Relaxed structures: CTa2

The outermost plane of Ta on both faces of a (11-20) film of CTa2 was replaced by Sc, Cr or Nb. The film has 15 atoms in its cell. They relaxed, at the in-plane lattice that an earlier step gave it.

A (11-20) film of CTa2, about 8 Å thick, relaxed in PBEsol (GPAW):
15
Lattice="4.9243 0 0 0 5.3652 0 0 0 19.1939" pbc="T T F"
Ta 3.748 0.952 6.594
C 0 2.683 6.556
Ta 1.177 4.413 6.594
C 0 0 8.048
Ta 1.287 1.766 8.012
Ta 3.637 3.599 8.012
Ta 3.716 0.906 9.597
C 0 2.683 9.597
Ta 1.208 4.459 9.597
C 0 0 11.146
Ta 1.287 1.766 11.182
Ta 3.637 3.599 11.182
Ta 3.748 0.952 12.6
C 0 2.683 12.637
Ta 1.177 4.413 12.6

A (11-20) film of CTa2, about 8 Å thick, with Sc for the outermost Ta, relaxed in PBEsol (GPAW):
15
Lattice="4.9243 0 0 0 5.3652 0 0 0 19.0812" pbc="T T F"
Sc 3.688 1.014 6.375
Sc 1.236 4.351 6.375
C 0 2.683 6.571
C 0 0 7.955
Ta 1.226 1.773 7.979
Ta 3.698 3.592 7.979
Ta 3.685 0.897 9.541
C 0 2.683 9.541
Ta 1.24 4.468 9.541
C 0 0 11.127
Ta 1.226 1.773 11.102
Ta 3.698 3.592 11.102
C 0 2.683 12.51
Sc 3.688 1.014 12.706
Sc 1.236 4.351 12.706

A (11-20) film of CTa2, about 8 Å thick, with Cr for the outermost Ta, spin-polarized, relaxed in PBEsol (GPAW):
15
Lattice="4.9243 0 0 0 5.3652 0 0 0 19.0812" pbc="T T F"
C 0 2.683 6.552
Cr 3.751 1.17 6.832
Cr 1.173 4.195 6.832
C 0 0 7.891
Ta 1.277 1.74 7.985
Ta 3.647 3.625 7.985
Ta 3.711 0.903 9.541
C 0 2.683 9.541
Ta 1.213 4.462 9.541
Ta 1.277 1.74 11.096
Ta 3.647 3.625 11.096
C 0 0 11.19
Cr 3.751 1.17 12.25
Cr 1.173 4.195 12.25
C 0 2.683 12.529

A (11-20) film of CTa2, about 8 Å thick, with Nb for the outermost Ta, relaxed in PBEsol (GPAW):
15
Lattice="4.9243 0 0 0 5.3652 0 0 0 19.0812" pbc="T T F"
Nb 3.767 0.963 6.525
C 0 2.683 6.514
Nb 1.157 4.402 6.525
C 0 0 7.99
Ta 1.281 1.759 7.963
Ta 3.643 3.606 7.963
Ta 3.711 0.905 9.541
C 0 2.683 9.541
Ta 1.213 4.46 9.541
C 0 0 11.091
Ta 1.281 1.759 11.118
Ta 3.643 3.606 11.118
Nb 3.767 0.963 12.557
C 0 2.683 12.567
Nb 1.157 4.402 12.557
